Trigonal NiCuGa from first principles

This crystal was built from NiCuAl (P3m1; itself made from Cu by substitution) by replacing Al by Ga.

We optimised the atoms and lattice with plane-wave PBEsol, keeping the symmetry. For comparison we relaxed it with the machine-learned potential PET-OMat-S.

Computing times, on virtual CPUs of a shared Intel Xeon (Granite Rapids) server
Method | k-points | One run
PBEsol | 18×18×7 | 62 s on 1 CPU
r2SCAN | 18×18×7 | 58 s on 1 CPU
PET-OMat-S | n/a | under 1 s on 1 CPU
One run is the wall time to compute the 3-atom cell from scratch, at fixed geometry with those k-points, plus any analysis of its bands, orbitals and charges, which differs between methods.

The properties listed below are for a state with no moment on Ni. The plasma energy is the unscreened one, from the bands' slopes on the Fermi surface, which was sampled on a fine grid of its own, and not on the k-mesh. It is not the plasmon's energy, which is shifted by transitions between bands. Among metals that have been measured, Drude fits to optical data mostly come within 10% of such values for simple and noble metals. They are up to about 40% lower for transition metals and their compounds, and lower still for strongly correlated ones. The mean over directions is a root mean square. The resistivity is only the part that phonons cause in a perfect, ordered crystal, by the Boltzmann equation with harmonic phonons and no thermal expansion. In tests, half of 39 compounds measured 1.2 to 2 times PBEsol's, in part from their defects. A third measured more, carbides often several times as much, and a few somewhat less. The mean over directions is the inverse of the mean conductivity, and is near a polycrystal's value.

Property | Method and value
Formation energy (eV/atom) | PBEsol gives −0.058, PET-OMat-S gives −0.044
Volume per atom (Å³) | PBEsol gives 12.14, PET-OMat-S gives 12.65
Resistivity from phonons at 300 K (mean over directions), in μΩ cm | PBEsol gives 9.14
Drude plasma energy (mean over directions), in eV | PBEsol gives 5.89

It has no band gap in PBEsol, and the states at the Fermi level are mainly Ni d.

At 0 K, PBEsol finds no imaginary vibration in a supercell of 96 atoms.

The crystal is trigonal (P3m1). Its primitive cell in POSCAR format:
NiCuGa
1.0
2.6599 0 0
-1.33 2.3036 0
0 0 5.9425
Ga Ni Cu
1 1 1
Direct
0 0 0.0101
0.3333 0.6667 0.3296
0.6667 0.3333 0.6604